Relaxed structures: GaAl

In GaAl, one Ga atom in 25 was replaced by Hg or Pb. All runs used one cell of 50 atoms, in which the atoms and the lattice relaxed.

Hg substituting for Ga in GaAl (R-3m), 1 in 25, relaxed in PBEsol (GPAW):
{"group": "R-3m", "cell": {"a": 14.38, "c": 14.338}, "sites": [["Al", "3b", 0, 0, 0.5], ["Al", "18g", 0, 0.2004, 0.5], ["Al", "18g", 0, 0.4004, 0.5], ["Al", "18h", 0.0673, 0.1347, 0.8308], ["Al", "18h", 0.0674, 0.5337, 0.8331], ["Ga", "18f", 0, 0.2028, 0], ["Ga", "18f", 0, 0.4006, 0], ["Ga", "18h", 0.0661, 0.5331, 0.3325], ["Ga", "18h", 0.0667, 0.1333, 0.3344], ["Hg", "3a", 0, 0, 0]]}

Pb substituting for Ga in GaAl (R-3m), 1 in 25, relaxed in PBEsol (GPAW):
{"group": "R-3m", "cell": {"a": 14.401, "c": 14.463}, "sites": [["Al", "3b", 0, 0, 0.5], ["Al", "18g", 0, 0.2012, 0.5], ["Al", "18g", 0, 0.4001, 0.5], ["Al", "18h", 0.0682, 0.1364, 0.8238], ["Al", "18h", 0.0685, 0.5343, 0.8332], ["Ga", "18f", 0, 0.2072, 0], ["Ga", "18f", 0, 0.4019, 0], ["Ga", "18h", 0.0659, 0.533, 0.3307], ["Ga", "18h", 0.0671, 0.1341, 0.3371], ["Pb", "3a", 0, 0, 0]]}
